Relaxed structures: PdPtF6

A uniaxial stress strained PdPtF6 along [0001]. Positive strain is tensile. The atoms and the rest of the lattice relaxed, so that the only stress is the imposed one.

PdPtF6 (R-3), relaxed in r2SCAN (our DFT code):
{"group": "R-3", "cell": {"a": 5.033, "c": 14.49}, "sites": [["F", "18f", 0.0078, 0.6875, 0.5801], ["Pd", "3a", 0, 0, 0], ["Pt", "3b", 0, 0, 0.5]]}

PdPtF6 (R-3), relaxed in PBEsol (our DFT code):
{"group": "R-3", "cell": {"a": 5.089, "c": 14.338}, "sites": [["F", "18f", 0.0117, 0.3596, 0.2472], ["Pd", "3a", 0, 0, 0], ["Pt", "3b", 0, 0, 0.5]]}

PdPtF6 (R-3), relaxed in OFR2 (VASP):
{"group": "R-3", "cell": {"a": 4.961, "c": 14.509}, "sites": [["F", "18f", 0.0014, 0.6777, 0.5809], ["Pd", "3a", 0, 0, 0], ["Pt", "3b", 0, 0, 0.5]]}

PdPtF6 (R-3), relaxed in HSE06 (our DFT code) (doubtful: it relaxed to a cell whose proportions differ from the given one's by over 8%):
{"group": "R-3", "cell": {"a": 5.364, "c": 14.091}, "sites": [["F", "18f", 0.0119, 0.6132, 0.2471], ["Pd", "3a", 0, 0, 0], ["Pt", "3b", 0, 0, 0.5]]}

PdPtF6 (R-3), -1% uniaxial strain along [0001], relaxed in r2SCAN (our DFT code) (doubtful):
{"group": "R-3", "cell": {"a": 5.065, "c": 14.338}, "sites": [["F", "18f", 0.0084, 0.3199, 0.5803], ["Pd", "3a", 0, 0, 0], ["Pt", "3b", 0, 0, 0.5]]}

PdPtF6 (R-3), -1% uniaxial strain along [0001], relaxed in PBEsol (our DFT code):
{"group": "R-3", "cell": {"a": 5.121, "c": 14.195}, "sites": [["F", "18f", 0.0119, 0.361, 0.2473], ["Pd", "3a", 0, 0, 0], ["Pt", "3b", 0, 0, 0.5]]}

PdPtF6 (R-3), -1% uniaxial strain along [0001], relaxed in OFR2 (VASP):
{"group": "R-3", "cell": {"a": 4.99, "c": 14.36}, "sites": [["F", "18f", 0.0019, 0.3233, 0.5811], ["Pd", "3a", 0, 0, 0], ["Pt", "3b", 0, 0, 0.5]]}

PdPtF6 (R-3), -1% uniaxial strain along [0001], relaxed in HSE06 (our DFT code) (doubtful: it relaxed to a cell whose proportions differ from the given one's by over 8%):
{"group": "R-3", "cell": {"a": 5.399, "c": 13.946}, "sites": [["F", "18f", 0.0122, 0.6115, 0.2474], ["Pd", "3a", 0, 0, 0], ["Pt", "3b", 0, 0, 0.5]]}

PdPtF6 (R-3), -0.5% uniaxial strain along [0001], relaxed in r2SCAN (our DFT code) (doubtful):
{"group": "R-3", "cell": {"a": 5.05, "c": 14.411}, "sites": [["F", "18f", 0.0081, 0.6881, 0.5802], ["Pd", "3a", 0, 0, 0], ["Pt", "3b", 0, 0, 0.5]]}

PdPtF6 (R-3), -0.5% uniaxial strain along [0001], relaxed in PBEsol (our DFT code):
{"group": "R-3", "cell": {"a": 5.105, "c": 14.267}, "sites": [["F", "18f", 0.0118, 0.6515, 0.2473], ["Pd", "3a", 0, 0, 0], ["Pt", "3b", 0, 0, 0.5]]}

PdPtF6 (R-3), -0.5% uniaxial strain along [0001], relaxed in OFR2 (VASP):
{"group": "R-3", "cell": {"a": 4.977, "c": 14.433}, "sites": [["F", "18f", 0.0018, 0.3235, 0.581], ["Pd", "3a", 0, 0, 0], ["Pt", "3b", 0, 0, 0.5]]}

PdPtF6 (R-3), -0.5% uniaxial strain along [0001], relaxed in HSE06 (our DFT code) (doubtful: it relaxed to a cell whose proportions differ from the given one's by over 8%):
{"group": "R-3", "cell": {"a": 5.382, "c": 14.017}, "sites": [["F", "18f", 0.012, 0.3998, 0.2473], ["Pd", "3a", 0, 0, 0], ["Pt", "3b", 0, 0, 0.5]]}

PdPtF6 (R-3), +0.5% uniaxial strain along [0001], relaxed in r2SCAN (our DFT code):
{"group": "R-3", "cell": {"a": 5.021, "c": 14.556}, "sites": [["F", "18f", 0.0076, 0.6872, 0.58], ["Pd", "3a", 0, 0, 0], ["Pt", "3b", 0, 0, 0.5]]}

PdPtF6 (R-3), +0.5% uniaxial strain along [0001], relaxed in PBEsol (our DFT code):
{"group": "R-3", "cell": {"a": 5.073, "c": 14.41}, "sites": [["F", "18f", 0.0115, 0.6526, 0.2471], ["Pd", "3a", 0, 0, 0], ["Pt", "3b", 0, 0, 0.5]]}

PdPtF6 (R-3), +0.5% uniaxial strain along [0001], relaxed in OFR2 (VASP):
{"group": "R-3", "cell": {"a": 4.949, "c": 14.578}, "sites": [["F", "18f", 0.0016, 0.3239, 0.5809], ["Pd", "3a", 0, 0, 0], ["Pt", "3b", 0, 0, 0.5]]}

PdPtF6 (R-3), +0.5% uniaxial strain along [0001], relaxed in HSE06 (our DFT code) (doubtful: it relaxed to a cell whose proportions differ from the given one's by over 8%):
{"group": "R-3", "cell": {"a": 5.349, "c": 14.158}, "sites": [["F", "18f", 0.0117, 0.3979, 0.247], ["Pd", "3a", 0, 0, 0], ["Pt", "3b", 0, 0, 0.5]]}

PdPtF6 (R-3), +1% uniaxial strain along [0001], relaxed in r2SCAN (our DFT code) (doubtful):
{"group": "R-3", "cell": {"a": 5.007, "c": 14.628}, "sites": [["F", "18f", 0.0075, 0.3207, 0.5799], ["Pd", "3a", 0, 0, 0], ["Pt", "3b", 0, 0, 0.5]]}

PdPtF6 (R-3), +1% uniaxial strain along [0001], relaxed in PBEsol (our DFT code):
{"group": "R-3", "cell": {"a": 5.057, "c": 14.482}, "sites": [["F", "18f", 0.0114, 0.3583, 0.247], ["Pd", "3a", 0, 0, 0], ["Pt", "3b", 0, 0, 0.5]]}

PdPtF6 (R-3), +1% uniaxial strain along [0001], relaxed in OFR2 (VASP):
{"group": "R-3", "cell": {"a": 4.936, "c": 14.65}, "sites": [["F", "18f", 0.0014, 0.3241, 0.5808], ["Pd", "3a", 0, 0, 0], ["Pt", "3b", 0, 0, 0.5]]}

PdPtF6 (R-3), +1% uniaxial strain along [0001], relaxed in HSE06 (our DFT code) (doubtful: it relaxed to a cell whose proportions differ from the given one's by over 8%):
{"group": "R-3", "cell": {"a": 5.332, "c": 14.228}, "sites": [["F", "18f", 0.0116, 0.397, 0.2469], ["Pd", "3a", 0, 0, 0], ["Pt", "3b", 0, 0, 0.5]]}

PdPtF6 (R-3), +1% uniaxial strain along [0001], other dimensions held, relaxed in r2SCAN (our DFT code) (doubtful):
{"group": "R-3", "cell": {"a": 5.034, "c": 14.628}, "sites": [["F", "18f", 0.011, 0.6901, 0.5799], ["Pd", "3a", 0, 0, 0], ["Pt", "3b", 0, 0, 0.5]]}

PdPtF6 (R-3), +1% uniaxial strain along [0001], other dimensions held, relaxed in PBEsol (our DFT code):
{"group": "R-3", "cell": {"a": 5.089, "c": 14.482}, "sites": [["F", "18f", 0.0111, 0.6488, 0.2469], ["Pd", "3a", 0, 0, 0], ["Pt", "3b", 0, 0, 0.5]]}

PdPtF6 (R-3), +1% uniaxial strain along [0001], other dimensions held, relaxed in OFR2 (VASP):
{"group": "R-3", "cell": {"a": 4.962, "c": 14.65}, "sites": [["F", "18f", 0.0045, 0.3242, 0.5808], ["Pd", "3a", 0, 0, 0], ["Pt", "3b", 0, 0, 0.5]]}

PdPtF6 (R-3), +1% uniaxial strain along [0001], other dimensions held, relaxed in HSE06 (our DFT code) (doubtful: it relaxed to a cell whose proportions differ from the given one's by over 8%):
{"group": "R-3", "cell": {"a": 5.364, "c": 14.228}, "sites": [["F", "18f", 0.0114, 0.6096, 0.2469], ["Pd", "3a", 0, 0, 0], ["Pt", "3b", 0, 0, 0.5]]}
